Relaxed structures: FeNi4

Biaxial strain was applied to FeNi4 in the (100) plane. Positive strain is tensile. Indices refer to the conventional cell of the ordered crystal (Immm). On the cubic axes of the simpler crystal in which Fe and Ni aren't told apart, (100) is of the type {110}. The atoms and the rest of the lattice relaxed, so that the only stress is the imposed one.

FeNi4 (Immm), spin-polarized, relaxed in r2SCAN:
{"group": "Immm", "cell": {"a": 2.477, "b": 3.501, "c": 12.431}, "sites": [["Fe", "2a", 0, 0, 0], ["Ni", "4i", 0, 0, 0.2016], ["Ni", "4i", 0, 0, 0.3987]]}

FeNi4 (Immm), spin-polarized, relaxed in PBEsol:
{"group": "Immm", "cell": {"a": 2.459, "b": 3.484, "c": 12.313}, "sites": [["Fe", "2a", 0, 0, 0], ["Ni", "4i", 0, 0, 0.2009], ["Ni", "4i", 0, 0, 0.3999]]}

FeNi4 (Immm), spin-polarized, relaxed in HSE06:
{"group": "Immm", "cell": {"a": 2.53, "b": 3.477, "c": 12.859}, "sites": [["Fe", "2a", 0, 0, 0], ["Ni", "4i", 0, 0, 0.1998], ["Ni", "4i", 0, 0, 0.3975]]}

FeNi4 (Immm), -1.5% biaxial strain in the (100) plane, spin-polarized, relaxed in r2SCAN:
{"group": "Immm", "cell": {"a": 2.507, "b": 3.448, "c": 12.245}, "sites": [["Fe", "2a", 0, 0, 0], ["Ni", "4i", 0, 0, 0.2015], ["Ni", "4i", 0, 0, 0.3989]]}

FeNi4 (Immm), -1.5% biaxial strain in the (100) plane, spin-polarized, relaxed in PBEsol:
{"group": "Immm", "cell": {"a": 2.486, "b": 3.432, "c": 12.128}, "sites": [["Fe", "2a", 0, 0, 0], ["Ni", "4i", 0, 0, 0.2009], ["Ni", "4i", 0, 0, 0.3999]]}

FeNi4 (Immm), -1.5% biaxial strain in the (100) plane, spin-polarized, relaxed in HSE06:
{"group": "Immm", "cell": {"a": 2.565, "b": 3.427, "c": 12.667}, "sites": [["Fe", "2a", 0, 0, 0], ["Ni", "4i", 0, 0, 0.2014], ["Ni", "4i", 0, 0, 0.3968]]}

FeNi4 (Immm), +1.5% biaxial strain in the (100) plane, spin-polarized, relaxed in r2SCAN:
{"group": "Immm", "cell": {"a": 2.454, "b": 3.553, "c": 12.618}, "sites": [["Fe", "2a", 0, 0, 0], ["Ni", "4i", 0, 0, 0.2016], ["Ni", "4i", 0, 0, 0.3985]]}

FeNi4 (Immm), +1.5% biaxial strain in the (100) plane, spin-polarized, relaxed in PBEsol:
{"group": "Immm", "cell": {"a": 2.437, "b": 3.536, "c": 12.497}, "sites": [["Fe", "2a", 0, 0, 0], ["Ni", "4i", 0, 0, 0.2009], ["Ni", "4i", 0, 0, 0.3999]]}

FeNi4 (Immm), +1.5% biaxial strain in the (100) plane, spin-polarized, relaxed in HSE06:
{"group": "Immm", "cell": {"a": 2.505, "b": 3.531, "c": 13.053}, "sites": [["Fe", "2a", 0, 0, 0], ["Ni", "4i", 0, 0, 0.1993], ["Ni", "4i", 0, 0, 0.3976]]}

FeNi4 (Immm), +3% biaxial strain in the (100) plane, spin-polarized, relaxed in r2SCAN:
{"group": "Immm", "cell": {"a": 2.436, "b": 3.606, "c": 12.804}, "sites": [["Fe", "2a", 0, 0, 0], ["Ni", "4i", 0, 0, 0.2017], ["Ni", "4i", 0, 0, 0.3984]]}

FeNi4 (Immm), +3% biaxial strain in the (100) plane, spin-polarized, relaxed in PBEsol:
{"group": "Immm", "cell": {"a": 2.419, "b": 3.588, "c": 12.682}, "sites": [["Fe", "2a", 0, 0, 0], ["Ni", "4i", 0, 0, 0.201], ["Ni", "4i", 0, 0, 0.3998]]}

FeNi4 (Immm), +3% biaxial strain in the (100) plane, spin-polarized, relaxed in HSE06:
{"group": "Immm", "cell": {"a": 2.491, "b": 3.583, "c": 13.246}, "sites": [["Fe", "2a", 0, 0, 0], ["Ni", "4i", 0, 0, 0.1986], ["Ni", "4i", 0, 0, 0.398]]}

FeNi4 (Immm), +3% biaxial strain in the (100) plane, other dimensions held, spin-polarized, relaxed in r2SCAN:
{"group": "Immm", "cell": {"a": 2.477, "b": 3.606, "c": 12.804}, "sites": [["Fe", "2a", 0, 0, 0], ["Ni", "4i", 0, 0, 0.2017], ["Ni", "4i", 0, 0, 0.3984]]}

FeNi4 (Immm), +3% biaxial strain in the (100) plane, other dimensions held, spin-polarized, relaxed in PBEsol:
{"group": "Immm", "cell": {"a": 2.459, "b": 3.588, "c": 12.682}, "sites": [["Fe", "2a", 0, 0, 0], ["Ni", "4i", 0, 0, 0.201], ["Ni", "4i", 0, 0, 0.3999]]}

FeNi4 (Immm), +3% biaxial strain in the (100) plane, other dimensions held, spin-polarized, relaxed in HSE06:
{"group": "Immm", "cell": {"a": 2.53, "b": 3.583, "c": 13.246}, "sites": [["Fe", "2a", 0, 0, 0], ["Ni", "4i", 0, 0, 0.1983], ["Ni", "4i", 0, 0, 0.3981]]}
